CaPbTi2O6 (Pmm2)

CaPbTi2O6 was derived from CaPbZr2O6 (Pmm2; itself made from PbTiO3 by substitution) by replacing Zr by Ti.

Method
The geometry is from PBEsol (VASP, 520 eV cutoff) under symmetry constraints. Single-point runs followed with SCAN (VASP). Values from the machine-learned potential SevenNet-l3i5 follow a separate relaxation.

Computing times, on virtual CPUs of a shared server
Method | k-points | One run
PBEsol (VASP) | 6×3×6 | 2.6 min on 1 CPU
SCAN (VASP) | 6×3×6 | 5.6 min on 1 CPU
SevenNet-l3i5 | n/a | under 1 s on 1 CPU
One run is the wall time to compute the 10-atom cell from scratch, at fixed geometry with those k-points, plus any analysis of its bands, orbitals and charges, which differs between methods.

Spin-orbit coupling is left out of the properties listed below, though the crystal holds Pb.

Structure
data_CaPbTi2O6
_symmetry_space_group_name_H-M 'Pmm2'
_symmetry_Int_Tables_number 25
_cell_length_a 3.763
_cell_length_b 7.597
_cell_length_c 4.393
_cell_angle_alpha 90
_cell_angle_beta 90
_cell_angle_gamma 90
loop_
_atom_site_label
_atom_site_fract_x
_atom_site_fract_y
_atom_site_fract_z
O1 0.5 0 0.5193
O2 0 0.2472 0.5171
O3 0.5 0.2238 0.0114
O4 0.5 0.5 0.5077
Ca1 0 0 0.8535
Ti1 0.5 0.243 0.4111
Pb1 0 0.5 0.8598

Ca has 8 O at 2.39 to 2.63 Å; Ti has 5 O at 1.76 to 2.00 Å; Pb has 4 O at 2.44 Å.

Properties
Method | Band gap (eV) | Formation energy (eV/atom) | Volume per atom (Å³) | Bulk modulus (GPa)
PBEsol | 2.31 | −2.826 | 12.56 | n/a
SevenNet-l3i5 | n/a | −2.725 | 13.64 | 66
SCAN | 2.77 | n/a | n/a | n/a

In PBEsol the gap is indirect; the valence edge is mainly O p; the conduction edge is mainly Ti d.

Stability
At 0 K, SevenNet-l3i5 finds no imaginary vibration in a supercell of 40 atoms.